Crystal record: Zr2S3Se (P3m1)

This crystal was built from Mo2S3Se (P3m1; itself made from MoS2 by substitution) by replacing Mo by Zr.

We optimised the atoms and lattice with plane-wave PBE+D3(BJ) in VASP, keeping the symmetry.

Computing times, on virtual CPUs of a shared server
Method | k-points | One run
PBE+D3(BJ) (VASP) | 13×13×3 | 2.2 min on 1 CPU
One run is the wall time to compute the 6-atom cell from scratch, at fixed geometry with those k-points, plus any analysis of its bands, orbitals and charges, which differs between methods.

The density of states is a broadened average over interpolated bands, and can be 20% or more from the value at the Fermi level itself. The orbitals' densities at the program's own Fermi level add up to more than the PBE+D3(BJ) density of states. Two such values in three are over 10% too low, and some by half. The formation energy's elemental references include the S8 molecule.

The crystal is trigonal (P3m1). Its primitive cell in JSON:
{"lattice_angstrom": [[3.5716, 0.0, 0.0], [-1.7858, 3.0931, 0.0], [0.0, 0.0, 12.0878]], "species": ["S", "S", "S", "Se", "Zr", "Zr"], "fractional": [[0.6667, 0.3333, 0.6182], [0.3333, 0.6667, 0.3843], [0.6667, 0.3333, 0.876], [0.3333, 0.6667, 0.1145], [0.6667, 0.3333, 0.2597], [0.3333, 0.6667, 0.7473]]}

Property | PBE+D3(BJ)
Formation energy (eV/atom) | −1.405
Volume per atom (Å³) | 22.26
Density of states at E_F (states/eV per atom) | 0.18

It has no band gap in PBE+D3(BJ), and the states at the Fermi level are mainly Zr d and S p.